Relaxed structures: Mg2Zn3O5

Biaxial strain was applied to Mg2Zn3O5 in the (0001) plane. Positive strain is tensile. Indices refer to the conventional cell of the ordered crystal (R3m). On the cubic axes of the simpler crystal in which Mg and Zn aren't told apart, (0001) is of the type {111}. The atoms and the rest of the lattice relaxed, so that the only stress is the imposed one.

Mg2Zn3O5 (R3m), -0.8% biaxial strain in the (0001) plane, relaxed in PBE (VASP):
{"group": "R3m", "cell": {"a": 3.243, "c": 40.155}, "sites": [["Mg", "3a", 0, 0, 0.5999], ["Mg", "3a", 0, 0, 0.9996], ["O", "3a", 0, 0, 0.0491], ["O", "3a", 0, 0, 0.2507], ["O", "3a", 0, 0, 0.4498], ["O", "3a", 0, 0, 0.6495], ["O", "3a", 0, 0, 0.8502], ["Zn", "3a", 0, 0, 0.2009], ["Zn", "3a", 0, 0, 0.4001], ["Zn", "3a", 0, 0, 0.8003]]}

Mg2Zn3O5 (R3m), -1.6% biaxial strain in the (0001) plane, relaxed in PBE (VASP):
{"group": "R3m", "cell": {"a": 3.217, "c": 40.382}, "sites": [["Mg", "3a", 0, 0, 0.6001], ["Mg", "3a", 0, 0, 0.9997], ["O", "3a", 0, 0, 0.0488], ["O", "3a", 0, 0, 0.2506], ["O", "3a", 0, 0, 0.4496], ["O", "3a", 0, 0, 0.6493], ["O", "3a", 0, 0, 0.85], ["Zn", "3a", 0, 0, 0.2012], ["Zn", "3a", 0, 0, 0.4002], ["Zn", "3a", 0, 0, 0.8006]]}

Mg2Zn3O5 (R3m), -2.4% biaxial strain in the (0001) plane, relaxed in PBE (VASP):
{"group": "R3m", "cell": {"a": 3.191, "c": 40.612}, "sites": [["Mg", "3a", 0, 0, 0.0002], ["Mg", "3a", 0, 0, 0.3998], ["O", "3a", 0, 0, 0.1502], ["O", "3a", 0, 0, 0.3509], ["O", "3a", 0, 0, 0.5506], ["O", "3a", 0, 0, 0.7496], ["O", "3a", 0, 0, 0.9515], ["Zn", "3a", 0, 0, 0.1992], ["Zn", "3a", 0, 0, 0.5996], ["Zn", "3a", 0, 0, 0.7985]]}

Mg2Zn3O5 (R3m), -2.4% biaxial strain in the (0001) plane, other dimensions held, relaxed in PBE (VASP):
{"group": "R3m", "cell": {"a": 3.191, "c": 39.928}, "sites": [["Mg", "3a", 0, 0, 0.0004], ["Mg", "3a", 0, 0, 0.3999], ["O", "3a", 0, 0, 0.15], ["O", "3a", 0, 0, 0.3506], ["O", "3a", 0, 0, 0.5504], ["O", "3a", 0, 0, 0.7493], ["O", "3a", 0, 0, 0.9512], ["Zn", "3a", 0, 0, 0.1995], ["Zn", "3a", 0, 0, 0.5999], ["Zn", "3a", 0, 0, 0.7988]]}
